Relaxed structures: ScPb2AsS6

In ScPb2AsS6, every As atom was replaced by P, Sb or Bi. Each began in the structure of ScPb2AsS6, and the atoms and the lattice relaxed within its symmetry.

ScPb2SbS6 (Fm-3m), held on the lattice of ScPb2AsS6, relaxed in PBEsol (GPAW):
{"group": "Fm-3m", "cell": {"a": 9.573}, "sites": [["Pb", "8c", 0.25, 0.25, 0.25], ["S", "24e", 0, 0, 0.2505], ["Sb", "4b", 0, 0, 0.5], ["Sc", "4a", 0, 0, 0]]}
